In2GaTeSe2 (P3m1)

The starting structure is that of InSe (R3m), with 1/3 of the Se replaced by Te and 1/3 of the In replaced by Ga in one ordered arrangement.

VASP relaxed the cell in r2SCAN+D3(BJ), with PBE PAW potentials (Ga_d, Se, In_d, Te), a 450 eV cutoff, Gaussian smearing of 0.02 eV. A copy was also relaxed with rev-vdW-DF2 (VASP) and the machine-learned potential PET-OMat-S+D3(BJ).

Computing times, on virtual CPUs of a shared Intel Xeon server
Method | k-points | One run
r2SCAN+D3(BJ) (VASP) | 8×8×1 | not given
r2SCAN+D3(BJ) (GPAW) | 8×8×1 | 7.7 min on 8 CPUs
rev-vdW-DF2 (VASP) | 8×8×1 | not given
TPSS (VASP) | 8×8×1 | not given
OFR2 (VASP) | 8×8×1 | not given
MN15 (VASP) | 4×4×1 | not given
HSE06+D3(BJ) (VASP) | 3×3×1 | not given
PET-OMat-S+D3(BJ) | n/a | under 1 s on 1 CPU
One run is the wall time to compute the 12-atom cell from scratch, at fixed geometry with those k-points, plus any analysis of its bands, orbitals and charges, which differs between methods. Semilocal runs correct the energies, forces and stresses of HSE06+D3(BJ) (VASP) for a coarse k-mesh, and a single run's time leaves them out.

Trigonal, P3m1 (No. 156), with a = 4.037 Å, c = 25.321 Å
Ga 1a (0, 0, 0.1158), 1b (1/3, 2/3, 0.6692)
Se 1c (2/3, 1/3, 0.9628), 1c (2/3, 1/3, 0.1567), 1b (1/3, 2/3, 0.2788), 1b (1/3, 2/3, 0.4882)
In 1a (0, 0, 0.0123), 1c (2/3, 1/3, 0.4384), 1c (2/3, 1/3, 0.3284), 1b (1/3, 2/3, 0.7718)
Te 1a (0, 0, 0.6187), 1a (0, 0, 0.8320)

Property | Method and value
Formation energy (eV/atom) | r2SCAN+D3(BJ) gives −0.557, rev-vdW-DF2 gives −0.411, PET-OMat-S+D3(BJ) gives −0.411
Bulk modulus (GPa) | PET-OMat-S+D3(BJ) gives 28

At 0 K, PET-OMat-S+D3(BJ) finds no imaginary vibration in a supercell of 48 atoms.